Computed properties of SrTiV2O8 (C2/m)

This crystal was derived from SrGeV2O8 (P-3) by replacing Ge by Ti, then relaxing it anew from a structure of space group C2/m.

Method
Structure relaxed by HSE06 in the program VASP. Also run on that structure: local-orbital LDA+U (SIESTA; U = 3 eV on Ti 3d, U = 3.5 eV on V 3d). Relaxed separately: r2SCAN (VASP).

Computing times, on virtual CPUs of a shared AMD EPYC server
Method | k-points | One run
HSE06 (VASP) | 4×4×3 | not given
r2SCAN (VASP) | 6×6×4 | not given
LDA+U (SIESTA) | 6×6×4 | 2.1 min on 4 CPUs
mBJ (VASP) | 6×6×4 | not given
RS-DDH (VASP) | 3×3×2 | not given
One run is the wall time to compute the 12-atom cell from scratch, at fixed geometry with those k-points, plus any analysis of its bands, orbitals and charges, which differs between methods. One run of RS-DDH (VASP) leaves out the run for its permittivity. Semilocal runs correct the energies, forces and stresses of HSE06 (VASP) for a coarse k-mesh, and a single run's time leaves them out.

The HSE06 k-mesh is coarse, which can put its gap about 0.05 eV off.

Structure
The crystal is monoclinic (C2/m). Its primitive cell in fractional coordinates:
a, b, c = 5.171, 5.171, 7.18 Å; α, β, γ = 90.93°, 90.93°, 65.46°
O 0.2155 0.2155 0.5607
O 0.7845 0.7845 0.4393
O 0.2936 0.2936 0.9293
O 0.7064 0.7064 0.0707
O 0.7889 0.27 0.3055
O 0.2111 0.73 0.6945
O 0.73 0.2111 0.6945
O 0.27 0.7889 0.3055
V 0.3614 0.3614 0.7185
V 0.6386 0.6386 0.2815
Ti 0 0 0.5
Sr 0 0 0

Sr has 6 O at 2.58 to 2.61 Å; Ti has 6 O at 1.92 to 1.96 Å; V has 4 O at 1.64 to 1.74 Å.

Stability
At 0 K, the machine-learned potential PET-MAD-S 1.6+D3(BJ) finds a vibration that is very soft or unstable.

Properties
Band gap (eV): HSE06 gives 3.83, r2SCAN gives 2.70, LDA+U gives 2.61
Formation energy (eV/atom): HSE06 gives −2.874, r2SCAN gives −2.991
Volume per atom (Å³): HSE06 gives 14.55, r2SCAN gives 14.41
Harmonic-mean electron mass (m_e): r2SCAN gives 1.164
Harmonic-mean hole mass (m_e): r2SCAN gives 2.20

In HSE06 the gap is indirect; the conduction edge is mainly Ti d and V d.